Computed properties of Mg4SnS2Se3 (R-3m)

Mg4SnS2Se3 was derived from Pb4SnS2Se3 (R3m; itself made from Pb4SnS4Te by substitution) by replacing Pb by Mg.

VASP relaxed the cell in r2SCAN, with PBE PAW potentials (Mg, S, Se, Sn_d), a 500 eV cutoff, Gaussian smearing of 0.1 eV. A copy was also relaxed with PBEsol (VASP) and the machine-learned potential PET-OMat-S.

Computing times, on virtual CPUs of a shared Intel Xeon server
Method | k-points | One run
r2SCAN (VASP) | 8×8×8 | 4.8 min on 4 CPUs
PBEsol (VASP) | 8×8×8 | 5.3 min on 1 CPU
LAK (VASP) | 8×8×8 | 6 min on 2 CPUs
PET-OMat-S | n/a | under 1 s on 1 CPU
One run is the wall time to compute the 10-atom cell from scratch, at fixed geometry with those k-points, plus any analysis of its bands, orbitals and charges, which differs between methods.

The formation energy's elemental references include the S8 molecule.

The crystal is trigonal (R-3m). Its primitive cell in JSON:
{"lattice_angstrom": [[-1.926, 3.3359, 0.0], [-1.926, -3.3359, 0.0], [1.926, -1.112, 16.0646]], "species": ["S", "S", "Se", "Se", "Se", "Sn", "Mg", "Mg", "Mg", "Mg"], "fractional": [[0.407, 0.7035, 0.1105], [0.993, 0.4965, 0.4895], [0.2, 0.1, 0.3], [0.7849, 0.8925, 0.6774], [0.6151, 0.3075, 0.9226], [0.2, 0.6, 0.8], [0.0128, 0.0064, 0.0192], [0.8011, 0.4006, 0.2017], [0.5989, 0.7994, 0.3983], [0.3872, 0.1936, 0.5808]]}

Property | r2SCAN | PBEsol | PET-OMat-S
Band gap (eV) | 1.29 | 0.87 | n/a
Formation energy (eV/atom) | −1.280 | −1.140 | −1.102
Volume per atom (Å³) | 20.64 | 20.35 | 21.07
Bulk modulus (GPa) | n/a | n/a | 62
Harmonic-mean electron mass (m_e) | 0.392 | 0.307 | n/a

In r2SCAN the gap is indirect; the valence edge is mainly Se p and Sn s; the conduction edge is mainly Sn p and Mg s.

At 0 K, PET-OMat-S finds no imaginary vibration in a supercell of 40 atoms.